Relaxed structures: Na3WMo2O6

Films of Na3WMo2O6 with (100) faces were cut to different thicknesses. Each has the bulk's composition, and bare surfaces. Indices refer to the conventional cell of the ordered crystal (C2/m). The in-plane lattice was held at the bulk's, and all atoms relaxed.

The (100) surface of Na3WMo2O6 (C2/m), 5.1 Å film, relaxed in PBE:
12
Lattice="8.9359 0 0 0 2.8365 0 0 0 16.7999" pbc="T T F"
Na 0.899 0 6.298
O 6.979 0 6.675
O 3.182 0 6.796
Mo 5.236 0 7.192
O 1.064 1.418 8.076
W 3.225 1.418 8.4
Na 7.693 1.418 8.4
O 5.386 1.418 8.724
Mo 1.214 0 9.607
O 3.267 0 10.004
O 8.407 0 10.125
Na 5.551 0 10.502

The (100) surface of Na3WMo2O6 (C2/m), 10.1 Å film, relaxed in PBE:
24
Lattice="8.9359 0 0 0 2.8365 0 0 0 21.8689" pbc="T T F"
Na 1.017 0 6.496
O 7.431 0 6.567
Mo 5.665 0 6.777
O 3.281 0 7.093
O 1.117 1.418 8.322
O 5.28 1.418 8.281
Na 7.871 1.418 8.443
W 3.15 1.418 8.582
Mo 1.438 0 9.94
Na 5.863 0 10.05
O 3.578 0 10.068
O 8.219 0 10.29
O 1.456 1.418 11.579
Na 3.812 1.418 11.819
O 6.097 1.418 11.801
Mo 8.237 1.418 11.929
W 6.525 0 13.287
Na 1.804 0 13.426
O 8.558 0 13.547
O 4.395 0 13.588
O 6.393 1.418 14.776
Mo 4.01 1.418 15.092
O 2.244 1.418 15.302
Na 8.658 1.418 15.373

The (100) surface of Na3WMo2O6 (C2/m), 15.2 Å film, relaxed in PBE:
36
Lattice="8.9359 0 0 0 2.8365 0 0 0 26.938" pbc="T T F"
Na 1.011 0 6.484
O 7.435 0 6.566
Mo 5.671 0 6.786
O 3.29 0 7.082
O 1.117 1.418 8.307
O 5.285 1.418 8.29
Na 7.866 1.418 8.44
W 3.151 1.418 8.568
Mo 1.438 0 9.926
O 3.575 0 10.047
Na 5.861 0 10.104
O 8.216 0 10.289
O 1.447 1.418 11.564
Na 3.839 1.418 11.787
O 6.109 1.418 11.865
Mo 8.242 1.418 11.904
O 8.613 0 13.439
Na 1.982 0 13.469
O 4.287 0 13.499
W 6.45 0 13.469
Mo 4.658 1.418 15.034
O 6.791 1.418 15.073
Na 0.125 1.418 15.151
O 2.517 1.418 15.373
O 4.683 0 16.649
Na 7.038 0 16.834
O 0.389 0 16.891
Mo 2.525 0 17.011
W 0.813 1.418 18.37
Na 5.034 1.418 18.498
O 2.847 1.418 18.631
O 7.615 1.418 18.648
O 0.674 0 19.856
Mo 7.229 0 20.151
O 5.464 0 20.372
Na 2.953 0 20.454
